Relaxed structures: In2AlTe4

In In2AlTe4, a fraction x of the In atoms was replaced by Ga. Every composition used one cell of 7 atoms with 2 of these sites, and the atoms and the lattice relaxed.

In2AlTe4 (I-42m), relaxed in LDA (VASP):
{"group": "I-42m", "cell": {"a": 6.901, "c": 9.558}, "sites": [["Al", "2a", 0, 0, 0], ["In", "4d", 0, 0.5, 0.25], ["Te", "8i", 0.2473, 0.2473, 0.4058]]}

In2AlTe4 (I-42m), relaxed in r2SCAN-L (VASP) (doubtful: it relaxed to a cell whose proportions differ from the given one's by over 8%):
{"group": "I-42m", "cell": {"a": 6.946, "c": 10.65}, "sites": [["Al", "2a", 0, 0, 0], ["In", "4d", 0, 0.5, 0.25], ["Te", "8i", 0.2429, 0.2429, 0.8966]]}

In2AlTe4 (I-42m), relaxed in AM05 (SIESTA) (doubtful: it relaxed to a cell whose proportions differ from the given one's by over 8%):
{"group": "I-42m", "cell": {"a": 6.862, "c": 10.717}, "sites": [["Al", "2a", 0, 0, 0], ["In", "4d", 0, 0.5, 0.25], ["Te", "8i", 0.2481, 0.2481, 0.8997]]}

InGaAlTe4 (I-4), unstable to distortion according to a learned potential, relaxed in LDA (VASP):
{"group": "I-4", "cell": {"a": 6.725, "c": 9.589}, "sites": [["Al", "2a", 0, 0, 0], ["Ga", "2d", 0, 0.5, 0.75], ["In", "2c", 0, 0.5, 0.25], ["Te", "8g", 0.2241, 0.7365, 0.5992]]}

InGaAlTe4 (I-4), unstable to distortion according to a learned potential, relaxed in r2SCAN (GPAW) (doubtful: it relaxed to a cell whose proportions differ from the given one's by over 8%):
{"group": "I-4", "cell": {"a": 6.646, "c": 10.957}, "sites": [["Al", "2a", 0, 0, 0], ["Ga", "2d", 0, 0.5, 0.75], ["In", "2c", 0, 0.5, 0.25], ["Te", "8g", 0.2264, 0.2722, 0.8919]]}

InGaAlTe4 (I-4), unstable to distortion according to a learned potential, relaxed in r2SCAN-L (VASP) (doubtful: it relaxed to a cell whose proportions differ from the given one's by over 8%):
{"group": "I-4", "cell": {"a": 6.715, "c": 10.753}, "sites": [["Al", "2a", 0, 0, 0], ["Ga", "2d", 0, 0.5, 0.75], ["In", "2c", 0, 0.5, 0.25], ["Te", "8g", 0.2246, 0.2717, 0.8935]]}

Ga2AlTe4 (I-42m), unstable to distortion according to a learned potential, relaxed in r2SCAN (GPAW) (doubtful: it relaxed to a cell whose proportions differ from the given one's by over 8%):
{"group": "I-42m", "cell": {"a": 6.368, "c": 11.211}, "sites": [["Al", "2a", 0, 0, 0], ["Ga", "4d", 0, 0.5, 0.25], ["Te", "8i", 0.2445, 0.2445, 0.3849]]}

Ga2AlTe4 (I-42m), unstable to distortion according to a learned potential, relaxed in r2SCAN-L (VASP) (doubtful: it relaxed to a cell whose proportions differ from the given one's by over 8%):
{"group": "I-42m", "cell": {"a": 6.388, "c": 11.165}, "sites": [["Al", "2a", 0, 0, 0], ["Ga", "4d", 0, 0.5, 0.25], ["Te", "8i", 0.2448, 0.2448, 0.3863]]}

Ga2AlTe4 (I-42m), unstable to distortion according to a learned potential, relaxed in AM05 (SIESTA):
{"group": "I-42m", "cell": {"a": 6.138, "c": 11.832}, "sites": [["Al", "2a", 0, 0, 0], ["Ga", "4d", 0, 0.5, 0.25], ["Te", "8i", 0.2349, 0.2349, 0.3908]]}
